Relaxed structures: YScInN3

In YScInN3, one Y atom in 6 (site 1 of 2) was replaced by Ca, Ba or La. All runs used one cell of 36 atoms, in which the atoms and the lattice relaxed.

Ca substituting for Y (site 1 of 2) in YScInN3 (P3m1), 1 in 6, relaxed in PBEsol:
{"group": "P31m", "cell": {"a": 5.75, "c": 15.887}, "sites": [["Ca", "1a", 0, 0, 0.1695], ["In", "3c", 0, 0.3314, 0.338], ["In", "3c", 0, 0.6683, 0.0008], ["N", "1a", 0, 0, 0.4269], ["N", "1a", 0, 0, 0.9143], ["N", "2b", "1/3", "2/3", 0.428], ["N", "2b", "1/3", "2/3", 0.9132], ["N", "3c", 0, 0.3332, 0.5818], ["N", "3c", 0, 0.3391, 0.0817], ["N", "3c", 0, 0.661, 0.2588], ["N", "3c", 0, 0.6667, 0.7389], ["Sc", "1a", 0, 0, 0.6595], ["Sc", "2b", "1/3", "2/3", 0.6596], ["Sc", "3c", 0, 0.6658, 0.4998], ["Y", "2b", "1/3", "2/3", 0.1692], ["Y", "3c", 0, 0.3337, 0.83]]}

Ba substituting for Y (site 1 of 2) in YScInN3 (P3m1), 1 in 6, relaxed in PBEsol:
{"group": "P31m", "cell": {"a": 5.796, "c": 16.035}, "sites": [["Ba", "1a", 0, 0, 0.1689], ["In", "3c", 0, 0.3332, 0.9958], ["In", "3c", 0, 0.6686, 0.3426], ["N", "1a", 0, 0, 0.4262], ["N", "1a", 0, 0, 0.9151], ["N", "2b", "1/3", "2/3", 0.4326], ["N", "2b", "1/3", "2/3", 0.9087], ["N", "3c", 0, 0.3333, 0.7386], ["N", "3c", 0, 0.3577, 0.2639], ["N", "3c", 0, 0.6403, 0.0768], ["N", "3c", 0, 0.6673, 0.5828], ["Sc", "1a", 0, 0, 0.6594], ["Sc", "2b", "1/3", "2/3", 0.6597], ["Sc", "3c", 0, 0.3359, 0.502], ["Y", "2b", "1/3", "2/3", 0.1692], ["Y", "3c", 0, 0.666, 0.8275]]}

La substituting for Y (site 1 of 2) in YScInN3 (P3m1), 1 in 6, relaxed in PBEsol:
{"group": "P31m", "cell": {"a": 5.786, "c": 15.936}, "sites": [["In", "3c", 0, 0.3352, 0.0032], ["In", "3c", 0, 0.6656, 0.6581], ["La", "1a", 0, 0, 0.8308], ["N", "1a", 0, 0, 0.0841], ["N", "1a", 0, 0, 0.5748], ["N", "2b", "1/3", "2/3", 0.0871], ["N", "2b", "1/3", "2/3", 0.5718], ["N", "3c", 0, 0.3335, 0.2602], ["N", "3c", 0, 0.3449, 0.741], ["N", "3c", 0, 0.6545, 0.9186], ["N", "3c", 0, 0.667, 0.4183], ["Sc", "1a", 0, 0, 0.3406], ["Sc", "2b", "1/3", "2/3", 0.3404], ["Sc", "3c", 0, 0.3346, 0.4985], ["Y", "2b", "1/3", "2/3", 0.8307], ["Y", "3c", 0, 0.6665, 0.172]]}
